Relaxed structures: LaAu2GaSn

Films of LaAu2GaSn with (100) faces were cut to different thicknesses. Each has the bulk's composition, and bare surfaces. Indices refer to the conventional cell of the ordered crystal (P4/nmm). The in-plane lattice was held at the bulk's, and all atoms relaxed.

LaAu2GaSn (P4/nmm), relaxed in PBEsol:
{"group": "P4/nmm", "origin": 2, "cell": {"a": 4.541, "c": 10.656}, "sites": [["Au", "2a", 0.25, 0.75, 0], ["Au", "2c", 0.25, 0.25, 0.3887], ["Ga", "2b", 0.25, 0.75, 0.5], ["La", "2c", 0.25, 0.25, 0.7417], ["Sn", "2c", 0.25, 0.25, 0.1419]]}

LaAu2GaSn (P4/nmm), relaxed in r2SCAN+SOC:
{"group": "P4/nmm", "origin": 2, "cell": {"a": 4.571, "c": 10.721}, "sites": [["Au", "2a", 0.25, 0.75, 0], ["Au", "2c", 0.25, 0.25, 0.3885], ["Ga", "2b", 0.25, 0.75, 0.5], ["La", "2c", 0.25, 0.25, 0.7412], ["Sn", "2c", 0.25, 0.25, 0.1411]]}

The (100) surface of LaAu2GaSn (P4/nmm), 4.5 Å film, relaxed in r2SCAN:
10
Lattice="4.5783 0 0 0 10.7555 0 0 0 15.2681" pbc="T T F"
Sn 0.004 1.171 6.046
Au 2.293 10.551 6.42
La 0.004 8.499 6.744
Ga 2.293 4.944 6.779
Au 0.004 3.724 7.052
Au 2.293 7.032 8.216
La 2.293 2.256 8.524
Ga 0.004 5.811 8.489
Au 0.004 0.204 8.849
Sn 2.293 9.584 9.222

The (100) surface of LaAu2GaSn (P4/nmm), 4.5 Å film, relaxed in PBEsol:
10
Lattice="4.5406 0 0 0 10.6563 0 0 0 15.2681" pbc="T T F"
Sn 0.004 1.139 6.052
Au 2.274 10.37 6.459
Ga 2.274 5.002 6.656
Au 0.004 3.786 6.834
La 0.004 8.337 6.88
La 2.274 2.319 8.388
Au 2.274 6.871 8.434
Ga 0.004 5.654 8.612
Au 0.004 0.286 8.809
Sn 2.274 9.518 9.217

The (100) surface of LaAu2GaSn (P4/nmm), 4.5 Å film, relaxed in r2SCAN+SOC:
10
Lattice="4.5707 0 0 0 10.7213 0 0 0 15.2681" pbc="T T F"
Sn 0.004 1.173 6.062
Au 2.289 10.524 6.409
La 0.004 8.474 6.732
Ga 2.289 4.926 6.776
Au 0.004 3.719 7.052
Au 2.289 7.003 8.216
La 2.289 2.247 8.537
Ga 0.004 5.796 8.492
Au 0.004 0.197 8.859
Sn 2.289 9.548 9.206

The (100) surface of LaAu2GaSn (P4/nmm), 6.8 Å film, relaxed in r2SCAN:
15
Lattice="4.5783 0 0 0 10.7555 0 0 0 17.5362" pbc="T T F"
Sn 0.005 1.238 6.091
Au 2.294 10.455 6.088
Ga 2.294 5.319 6.682
La 0.005 8.284 6.675
Au 0.005 3.922 6.837
Au 0.005 0.37 8.768
La 2.294 2.553 8.768
Ga 0.005 5.637 8.768
Au 2.294 6.937 8.768
Sn 2.294 9.65 8.768
Au 0.005 3.922 10.699
Ga 2.294 5.319 10.854
La 0.005 8.284 10.862
Sn 0.005 1.238 11.445
Au 2.294 10.455 11.448

The (100) surface of LaAu2GaSn (P4/nmm), 6.8 Å film, relaxed in PBEsol:
15
Lattice="4.5406 0 0 0 10.6563 0 0 0 17.5362" pbc="T T F"
Sn 0.005 1.226 6.097
Au 2.275 10.352 6.117
Ga 2.275 5.258 6.695
La 0.005 8.206 6.712
Au 0.005 3.877 6.847
Au 0.005 0.386 8.768
La 2.275 2.543 8.768
Ga 0.005 5.589 8.768
Au 2.275 6.885 8.768
Sn 2.275 9.575 8.768
Au 0.005 3.877 10.69
Ga 2.275 5.258 10.841
La 0.005 8.206 10.824
Sn 0.005 1.226 11.439
Au 2.275 10.352 11.42

The (100) surface of LaAu2GaSn (P4/nmm), 6.8 Å film, relaxed in r2SCAN+SOC:
15
Lattice="4.5707 0 0 0 10.7213 0 0 0 17.5362" pbc="T T F"
Sn 0.005 1.241 6.108
Au 2.29 10.435 6.11
Ga 2.29 5.297 6.675
La 0.005 8.259 6.662
Au 0.005 3.92 6.838
Au 0.005 0.341 8.768
La 2.29 2.548 8.768
Ga 0.005 5.622 8.768
Au 2.29 6.902 8.768
Sn 2.29 9.603 8.768
Au 0.005 3.92 10.698
Ga 2.29 5.297 10.861
La 0.005 8.259 10.874
Sn 0.005 1.241 11.429
Au 2.29 10.435 11.426

The (100) surface of LaAu2GaSn (P4/nmm), 9.1 Å film, relaxed in r2SCAN:
20
Lattice="4.5783 0 0 0 10.7555 0 0 0 19.8043" pbc="T T F"
Sn 0.006 1.588 5.902
Ga 2.295 5.527 6.374
Au 2.295 0.231 6.568
Au 0.006 4.248 6.605
La 0.006 7.868 6.803
Au 0.006 0.041 8.327
La 2.295 2.734 8.589
Au 2.295 6.729 8.8
Ga 0.006 5.441 8.867
Sn 2.295 9.414 9.019
Sn 0.006 1.341 10.786
Ga 2.295 5.315 10.937
Au 0.006 4.027 11.004
La 0.006 8.021 11.216
Au 2.295 10.715 11.478
La 2.295 2.887 13.002
Au 2.295 6.508 13.199
Au 0.006 10.525 13.236
Ga 0.006 5.229 13.43
Sn 2.295 9.167 13.902

The (100) surface of LaAu2GaSn (P4/nmm), 9.1 Å film, relaxed in PBEsol:
20
Lattice="4.5406 0 0 0 10.6563 0 0 0 19.8043" pbc="T T F"
Sn 0.006 1.561 5.92
Ga 2.276 5.469 6.396
Au 2.276 0.186 6.587
Au 0.006 4.201 6.613
La 0.006 7.827 6.839
Au 0.006 0.049 8.336
La 2.277 2.702 8.597
Au 2.277 6.666 8.794
Ga 0.006 5.386 8.873
Sn 2.276 9.326 9.037
Sn 0.006 1.33 10.767
Ga 2.277 5.27 10.932
Au 0.006 3.99 11.011
La 0.006 7.954 11.207
Au 2.277 10.607 11.469
La 2.277 2.83 12.965
Au 2.277 6.455 13.191
Au 0.006 10.47 13.217
Ga 0.006 5.187 13.408
Sn 2.277 9.095 13.884

The (100) surface of LaAu2GaSn (P4/nmm), 9.1 Å film, relaxed in r2SCAN+SOC:
20
Lattice="4.5707 0 0 0 10.7213 0 0 0 19.8043" pbc="T T F"
Sn 0.006 1.597 5.903
Ga 2.292 5.493 6.377
Au 2.292 0.266 6.591
Au 0.006 4.245 6.616
La 0.006 7.829 6.807
Au 0.006 0.016 8.304
La 2.292 2.749 8.592
Au 2.292 6.717 8.794
Ga 0.006 5.423 8.879
Sn 2.292 9.402 9.039
Sn 0.006 1.319 10.766
Ga 2.292 5.298 10.925
Au 0.006 4.004 11.01
La 0.006 7.972 11.213
Au 2.292 10.705 11.5
La 2.292 2.892 12.997
Au 2.292 6.476 13.188
Au 0.006 10.456 13.214
Ga 0.006 5.229 13.427
Sn 2.292 9.124 13.901
